Monoclinic Pd2GeSi from first principles

This crystal was modelled from Ni2GeSi (P21/m; itself made from NiSi by substitution) by replacing Ni by Pd.

How was it computed?
Structure relaxed by PBEsol in the program GPAW. Relaxed separately: the machine-learned potential SevenNet-0 and optB86b-vdW (VASP).

Computing times, on virtual CPUs of a shared server
Method | k-points | One run
PBEsol (GPAW) | 7×11×6 | 3.2 min on 8 CPUs
optB86b-vdW (VASP) | 7×11×6 | not given
SCAN (VASP) | 7×11×6 | not given
SevenNet-0 | n/a | under 1 s on 1 CPU
One run is the wall time to compute the 8-atom cell from scratch, at fixed geometry with those k-points, plus any analysis of its bands, orbitals and charges, which differs between methods.

The density of states is a broadened average over interpolated bands, and can be 20% or more from the value at the Fermi level itself.

Where are the atoms?
The crystal is monoclinic (P21/m). Its primitive cell in extended XYZ format, in Å:
8
Lattice="5.6395 0 0.0028 0 3.5003 0 -0.0059 0 6.1739" pbc="T T T"
Si 4.611 2.625 3.547
Si 1.023 0.875 2.63
Pd 2.864 0.875 4.206
Pd 2.77 2.625 1.971
Pd 0.001 0.875 4.935
Pd 5.633 2.625 1.242
Ge 1.791 2.625 5.685
Ge 3.842 0.875 0.492

What does the calculation predict?
Formation energy (eV/atom): PBEsol gives −0.565, SevenNet-0 gives −0.506, optB86b-vdW gives −0.494
Volume per atom (Å³): PBEsol gives 15.23, SevenNet-0 gives 15.75, optB86b-vdW gives 15.65
Bulk modulus (GPa): SevenNet-0 gives 118
Density of states at E_F (states/eV per atom): PBEsol gives 0.26, optB86b-vdW gives 0.27
Shear modulus (GPa): SevenNet-0 gives 21
Highest phonon at Γ (cm⁻¹): SevenNet-0 gives 297

It has no band gap in PBEsol. Local-orbital PBE in the program CP2K disagrees on the shear modulus, giving 50 GPa.

What is known of its stability?
At 0 K, local-orbital PBE in the program CP2K finds no imaginary vibration at the zone centre.